Relaxed structures: SnGeSSe

Shear strain was applied to SnGeSSe between [100] and [001]. The strain is the decrease of the right angle between them, in hundredths of a radian. Indices refer to the conventional cell of the ordered crystal (Pm). Only the atoms relaxed in the strained cells.

SnGeSSe (Pm), relaxed in r2SCAN+rVV10 (VASP):
{"group": "Pm", "cell": {"a": 4.535, "b": 3.877, "c": 22.004, "beta": 90.02}, "sites": [["Ge", "1a", 0.132, 0, 0.561], ["Ge", "1a", 0.3575, 0, 0.3179], ["Ge", "1b", 0.6327, 0.5, 0.679], ["Ge", "1b", 0.894, 0.5, 0.4392], ["S", "1a", 0.9704, 0, 0.6656], ["S", "1b", 0.022, 0.5, 0.333], ["S", "1b", 0.4713, 0.5, 0.5749], ["S", "1b", 0.5161, 0.5, 0.0807], ["Se", "1a", 0.0183, 0, 0.1847], ["Se", "1a", 0.4757, 0, 0.9225], ["Se", "1a", 0.5219, 0, 0.4294], ["Se", "1b", 0.9728, 0.5, 0.815], ["Sn", "1a", 0.137, 0, 0.0614], ["Sn", "1a", 0.3869, 0, 0.7966], ["Sn", "1b", 0.6007, 0.5, 0.1996], ["Sn", "1b", 0.8905, 0.5, 0.9395]]}

SnGeSSe (Pm), relaxed in rev-vdW-DF2 (VASP):
{"group": "Pm", "cell": {"a": 4.436, "b": 3.94, "c": 22.197, "beta": 90.04}, "sites": [["Ge", "1a", 0.1324, 0, 0.4391], ["Ge", "1a", 0.3606, 0, 0.6818], ["Ge", "1b", 0.6321, 0.5, 0.3214], ["Ge", "1b", 0.8996, 0.5, 0.5609], ["S", "1a", 0.9832, 0, 0.3331], ["S", "1b", 0.0112, 0.5, 0.668], ["S", "1b", 0.4857, 0.5, 0.4267], ["S", "1b", 0.5283, 0.5, 0.9203], ["Se", "1a", 0.0285, 0, 0.8142], ["Se", "1a", 0.461, 0, 0.077], ["Se", "1a", 0.5117, 0, 0.5691], ["Se", "1b", 0.959, 0.5, 0.1854], ["Sn", "1a", 0.1321, 0, 0.9383], ["Sn", "1a", 0.3904, 0, 0.2037], ["Sn", "1b", 0.5919, 0.5, 0.8009], ["Sn", "1b", 0.8924, 0.5, 0.0603]]}

SnGeSSe (Pm), relaxed in LDA (CP2K):
{"group": "Pm", "cell": {"a": 4.354, "b": 3.863, "c": 21.427, "beta": 90.02}, "sites": [["Ge", "1a", 0.1333, 0, 0.5579], ["Ge", "1a", 0.3591, 0, 0.3176], ["Ge", "1b", 0.6324, 0.5, 0.6792], ["Ge", "1b", 0.8978, 0.5, 0.4428], ["S", "1a", 0.9812, 0, 0.6663], ["S", "1b", 0.0118, 0.5, 0.3332], ["S", "1b", 0.4849, 0.5, 0.5717], ["S", "1b", 0.5286, 0.5, 0.0799], ["Se", "1a", 0.03, 0, 0.1877], ["Se", "1a", 0.4632, 0, 0.9226], ["Se", "1a", 0.5124, 0, 0.4327], ["Se", "1b", 0.9587, 0.5, 0.8125], ["Sn", "1a", 0.1338, 0, 0.0609], ["Sn", "1a", 0.384, 0, 0.7925], ["Sn", "1b", 0.5991, 0.5, 0.2022], ["Sn", "1b", 0.8896, 0.5, 0.9403]]}

SnGeSSe (Pm), +0.75% shear strain between [100] and [001], relaxed in r2SCAN+rVV10 (VASP):
{"group": "Pm", "cell": {"a": 4.532, "b": 3.878, "c": 22.007, "beta": 90.48}, "sites": [["Ge", "1a", 0.1297, 0, 0.561], ["Ge", "1a", 0.3571, 0, 0.318], ["Ge", "1b", 0.633, 0.5, 0.679], ["Ge", "1b", 0.8963, 0.5, 0.4391], ["S", "1a", 0.9708, 0, 0.6656], ["S", "1b", 0.0215, 0.5, 0.333], ["S", "1b", 0.4697, 0.5, 0.5749], ["S", "1b", 0.5149, 0.5, 0.0808], ["Se", "1a", 0.0189, 0, 0.1846], ["Se", "1a", 0.4772, 0, 0.9225], ["Se", "1a", 0.5234, 0, 0.4295], ["Se", "1b", 0.9722, 0.5, 0.8149], ["Sn", "1a", 0.135, 0, 0.0614], ["Sn", "1a", 0.3864, 0, 0.7967], ["Sn", "1b", 0.6013, 0.5, 0.1997], ["Sn", "1b", 0.8928, 0.5, 0.9394]]}

SnGeSSe (Pm), +0.75% shear strain between [100] and [001], relaxed in rev-vdW-DF2 (VASP):
{"group": "Pm", "cell": {"a": 4.432, "b": 3.942, "c": 22.194, "beta": 90.36}, "sites": [["Ge", "1a", 0.1305, 0, 0.5609], ["Ge", "1a", 0.36, 0, 0.3183], ["Ge", "1b", 0.6324, 0.5, 0.6786], ["Ge", "1b", 0.9014, 0.5, 0.439], ["S", "1a", 0.9835, 0, 0.6669], ["S", "1b", 0.0105, 0.5, 0.3319], ["S", "1b", 0.4843, 0.5, 0.5732], ["S", "1b", 0.5271, 0.5, 0.0798], ["Se", "1a", 0.029, 0, 0.1857], ["Se", "1a", 0.4624, 0, 0.923], ["Se", "1a", 0.5128, 0, 0.431], ["Se", "1b", 0.9585, 0.5, 0.8146], ["Sn", "1a", 0.1303, 0, 0.0617], ["Sn", "1a", 0.3898, 0, 0.7964], ["Sn", "1b", 0.5926, 0.5, 0.1992], ["Sn", "1b", 0.8947, 0.5, 0.9398]]}

SnGeSSe (Pm), +0.75% shear strain between [100] and [001], relaxed in LDA (CP2K):
{"group": "Pm", "cell": {"a": 4.354, "b": 3.862, "c": 21.43, "beta": 90.43}, "sites": [["Ge", "1a", 0.132, 0, 0.5578], ["Ge", "1a", 0.3582, 0, 0.3176], ["Ge", "1b", 0.633, 0.5, 0.6792], ["Ge", "1b", 0.8988, 0.5, 0.4427], ["S", "1a", 0.9815, 0, 0.6662], ["S", "1b", 0.0111, 0.5, 0.3332], ["S", "1b", 0.4839, 0.5, 0.5717], ["S", "1b", 0.5274, 0.5, 0.08], ["Se", "1a", 0.0299, 0, 0.1876], ["Se", "1a", 0.4648, 0, 0.9226], ["Se", "1a", 0.513, 0, 0.4328], ["Se", "1b", 0.959, 0.5, 0.8125], ["Sn", "1a", 0.1323, 0, 0.0608], ["Sn", "1a", 0.384, 0, 0.7926], ["Sn", "1b", 0.5995, 0.5, 0.2022], ["Sn", "1b", 0.8917, 0.5, 0.9403]]}

SnGeSSe (Pm), +1.5% shear strain between [100] and [001], relaxed in r2SCAN+rVV10 (VASP):
{"group": "Pm", "cell": {"a": 4.532, "b": 3.878, "c": 22.008, "beta": 90.91}, "sites": [["Ge", "1a", 0.128, 0, 0.561], ["Ge", "1a", 0.3567, 0, 0.3181], ["Ge", "1b", 0.6337, 0.5, 0.679], ["Ge", "1b", 0.8984, 0.5, 0.4391], ["S", "1a", 0.9711, 0, 0.6655], ["S", "1b", 0.0213, 0.5, 0.333], ["S", "1b", 0.4683, 0.5, 0.5748], ["S", "1b", 0.5138, 0.5, 0.0808], ["Se", "1a", 0.0196, 0, 0.1846], ["Se", "1a", 0.478, 0, 0.9225], ["Se", "1a", 0.5252, 0, 0.4296], ["Se", "1b", 0.9712, 0.5, 0.8148], ["Sn", "1a", 0.1334, 0, 0.0614], ["Sn", "1a", 0.3849, 0, 0.7967], ["Sn", "1b", 0.6025, 0.5, 0.1997], ["Sn", "1b", 0.894, 0.5, 0.9393]]}

SnGeSSe (Pm), +1.5% shear strain between [100] and [001], relaxed in rev-vdW-DF2 (VASP):
{"group": "Pm", "cell": {"a": 4.432, "b": 3.942, "c": 22.195, "beta": 90.79}, "sites": [["Ge", "1a", 0.1283, 0, 0.5609], ["Ge", "1a", 0.3592, 0, 0.3183], ["Ge", "1b", 0.6328, 0.5, 0.6785], ["Ge", "1b", 0.9032, 0.5, 0.439], ["S", "1a", 0.9836, 0, 0.6668], ["S", "1b", 0.0099, 0.5, 0.3319], ["S", "1b", 0.4824, 0.5, 0.5732], ["S", "1b", 0.526, 0.5, 0.0798], ["Se", "1a", 0.0296, 0, 0.1856], ["Se", "1a", 0.4641, 0, 0.9231], ["Se", "1a", 0.5142, 0, 0.4311], ["Se", "1b", 0.958, 0.5, 0.8146], ["Sn", "1a", 0.1287, 0, 0.0617], ["Sn", "1a", 0.3892, 0, 0.7965], ["Sn", "1b", 0.5935, 0.5, 0.1992], ["Sn", "1b", 0.8972, 0.5, 0.9397]]}

SnGeSSe (Pm), +1.5% shear strain between [100] and [001], relaxed in LDA (CP2K):
{"group": "Pm", "cell": {"a": 4.354, "b": 3.862, "c": 21.43, "beta": 90.86}, "sites": [["Ge", "1a", 0.1306, 0, 0.5578], ["Ge", "1a", 0.3574, 0, 0.3177], ["Ge", "1b", 0.6336, 0.5, 0.6792], ["Ge", "1b", 0.9001, 0.5, 0.4426], ["S", "1a", 0.9818, 0, 0.6661], ["S", "1b", 0.0104, 0.5, 0.3332], ["S", "1b", 0.4828, 0.5, 0.5717], ["S", "1b", 0.5262, 0.5, 0.0801], ["Se", "1a", 0.03, 0, 0.1875], ["Se", "1a", 0.4661, 0, 0.9227], ["Se", "1a", 0.5138, 0, 0.4329], ["Se", "1b", 0.9589, 0.5, 0.8125], ["Sn", "1a", 0.1307, 0, 0.0608], ["Sn", "1a", 0.3837, 0, 0.7927], ["Sn", "1b", 0.6002, 0.5, 0.2023], ["Sn", "1b", 0.8937, 0.5, 0.9403]]}

SnGeSSe (Pm), +2.25% shear strain between [100] and [001], relaxed in r2SCAN+rVV10 (VASP):
{"group": "Pm", "cell": {"a": 4.532, "b": 3.878, "c": 22.009, "beta": 91.34}, "sites": [["Ge", "1a", 0.126, 0, 0.561], ["Ge", "1a", 0.3563, 0, 0.3181], ["Ge", "1b", 0.6342, 0.5, 0.679], ["Ge", "1b", 0.9004, 0.5, 0.4391], ["S", "1a", 0.9712, 0, 0.6655], ["S", "1b", 0.0211, 0.5, 0.333], ["S", "1b", 0.4665, 0.5, 0.5748], ["S", "1b", 0.5128, 0.5, 0.0808], ["Se", "1a", 0.0203, 0, 0.1845], ["Se", "1a", 0.479, 0, 0.9225], ["Se", "1a", 0.5269, 0, 0.4297], ["Se", "1b", 0.9705, 0.5, 0.8148], ["Sn", "1a", 0.132, 0, 0.0614], ["Sn", "1a", 0.3836, 0, 0.7967], ["Sn", "1b", 0.6037, 0.5, 0.1998], ["Sn", "1b", 0.8954, 0.5, 0.9393]]}

SnGeSSe (Pm), +2.25% shear strain between [100] and [001], relaxed in rev-vdW-DF2 (VASP):
{"group": "Pm", "cell": {"a": 4.433, "b": 3.942, "c": 22.195, "beta": 91.22}, "sites": [["Ge", "1a", 0.1259, 0, 0.5609], ["Ge", "1a", 0.3587, 0, 0.3184], ["Ge", "1b", 0.633, 0.5, 0.6785], ["Ge", "1b", 0.9051, 0.5, 0.4389], ["S", "1a", 0.9835, 0, 0.6667], ["S", "1b", 0.0095, 0.5, 0.3319], ["S", "1b", 0.4804, 0.5, 0.5731], ["S", "1b", 0.5247, 0.5, 0.0798], ["Se", "1a", 0.0302, 0, 0.1855], ["Se", "1a", 0.4658, 0, 0.9232], ["Se", "1a", 0.5157, 0, 0.4313], ["Se", "1b", 0.9577, 0.5, 0.8146], ["Sn", "1a", 0.127, 0, 0.0617], ["Sn", "1a", 0.3887, 0, 0.7966], ["Sn", "1b", 0.5944, 0.5, 0.1992], ["Sn", "1b", 0.8997, 0.5, 0.9397]]}

SnGeSSe (Pm), +2.25% shear strain between [100] and [001], relaxed in LDA (CP2K):
{"group": "Pm", "cell": {"a": 4.354, "b": 3.862, "c": 21.431, "beta": 91.29}, "sites": [["Ge", "1a", 0.129, 0, 0.5579], ["Ge", "1a", 0.3567, 0, 0.3178], ["Ge", "1b", 0.6341, 0.5, 0.6792], ["Ge", "1b", 0.9015, 0.5, 0.4425], ["S", "1a", 0.982, 0, 0.6661], ["S", "1b", 0.0099, 0.5, 0.3331], ["S", "1b", 0.4815, 0.5, 0.5716], ["S", "1b", 0.525, 0.5, 0.0801], ["Se", "1a", 0.0303, 0, 0.1875], ["Se", "1a", 0.4674, 0, 0.9227], ["Se", "1a", 0.5147, 0, 0.433], ["Se", "1b", 0.9588, 0.5, 0.8125], ["Sn", "1a", 0.1291, 0, 0.0608], ["Sn", "1a", 0.3834, 0, 0.7928], ["Sn", "1b", 0.6008, 0.5, 0.2023], ["Sn", "1b", 0.8957, 0.5, 0.9402]]}
